Relaxed structures: SrTaIr

One point defect at a time was put into SrTaIr: Ta vacancy; Sr-on-Ta antisite; Ir vacancy. The perfect cell has 24 atoms. Its lattice was held, and the atoms relaxed.

A neutral Ta vacancy in SrTaIr (P4/nmm), 24-atom cell, relaxed in r2SCAN (VASP):
{"group": "I-4m2", "cell": {"a": 9.045, "c": 15.085}, "sites": [["Ir", "8i", 0, 0.2484, 0.5812], ["Ir", "8i", 0, 0.263, 0.0842], ["Sr", "8i", 0, 0.2381, 0.8296], ["Sr", "8i", 0, 0.2567, 0.3262], ["Ta", "2b", 0, 0, 0.5], ["Ta", "4f", 0, 0.5, 0.0013], ["Ta", "8g", 0.2486, 0.2486, 0]]}

A neutral Ta vacancy in SrTaIr (P4/nmm), 24-atom cell, relaxed in PBEsol (VASP):
{"group": "I-4m2", "cell": {"a": 9.008, "c": 14.747}, "sites": [["Ir", "8i", 0, 0.2483, 0.5826], ["Ir", "8i", 0, 0.2626, 0.0853], ["Sr", "8i", 0, 0.2372, 0.8286], ["Sr", "8i", 0, 0.2571, 0.3256], ["Ta", "2b", 0, 0, 0.5], ["Ta", "4f", 0, 0.5, 0.0006], ["Ta", "8g", 0.2483, 0.2483, 0]]}

A neutral Sr-on-Ta antisite in SrTaIr (P4/nmm), 24-atom cell, relaxed in r2SCAN (VASP):
{"group": "I-4m2", "cell": {"a": 9.045, "c": 15.085}, "sites": [["Ir", "8i", 0, 0.2459, 0.5841], ["Ir", "8i", 0, 0.2746, 0.0862], ["Sr", "2a", 0, 0, 0], ["Sr", "8i", 0, 0.2496, 0.8186], ["Sr", "8i", 0, 0.2571, 0.3255], ["Ta", "2b", 0, 0, 0.5], ["Ta", "4f", 0, 0.5, 0.5067], ["Ta", "8g", 0.2464, 0.2464, 0.5]]}

A neutral Sr-on-Ta antisite in SrTaIr (P4/nmm), 24-atom cell, relaxed in PBEsol (VASP):
{"group": "I-4m2", "cell": {"a": 9.008, "c": 14.747}, "sites": [["Ir", "8i", 0, 0.2459, 0.0853], ["Ir", "8i", 0, 0.2742, 0.5873], ["Sr", "2b", 0, 0, 0.5], ["Sr", "8i", 0, 0.2493, 0.3179], ["Sr", "8i", 0, 0.2571, 0.8248], ["Ta", "2a", 0, 0, 0], ["Ta", "4f", 0, 0.5, 0.0073], ["Ta", "8g", 0.2469, 0.2469, 0]]}

A neutral Ir vacancy in SrTaIr (P4/nmm), 24-atom cell, relaxed in r2SCAN (VASP):
{"group": "I4mm", "cell": {"a": 9.045, "c": 15.085}, "sites": [["Ir", "2a", 0, 0, 0.9203], ["Ir", "4b", 0, 0.5, 0.4195], ["Ir", "8c", 0.247, 0.247, 0.5803], ["Sr", "2a", 0, 0, 0.1729], ["Sr", "2a", 0, 0, 0.6759], ["Sr", "4b", 0, 0.5, 0.1755], ["Sr", "8c", 0.2442, 0.2442, 0.8246], ["Ta", "8d", 0, 0.2506, 0.5], ["Ta", "8d", 0, 0.2508, 0.0009]]}

A neutral Ir vacancy in SrTaIr (P4/nmm), 24-atom cell, relaxed in PBEsol (VASP):
{"group": "I4mm", "cell": {"a": 9.008, "c": 14.747}, "sites": [["Ir", "2a", 0, 0, 0.9193], ["Ir", "4b", 0, 0.5, 0.4186], ["Ir", "8c", 0.2472, 0.2472, 0.5815], ["Sr", "2a", 0, 0, 0.1745], ["Sr", "2a", 0, 0, 0.6772], ["Sr", "4b", 0, 0.5, 0.1756], ["Sr", "8c", 0.2449, 0.2449, 0.8239], ["Ta", "8d", 0, 0.249, 0.4992], ["Ta", "8d", 0, 0.2507, 0.0012]]}
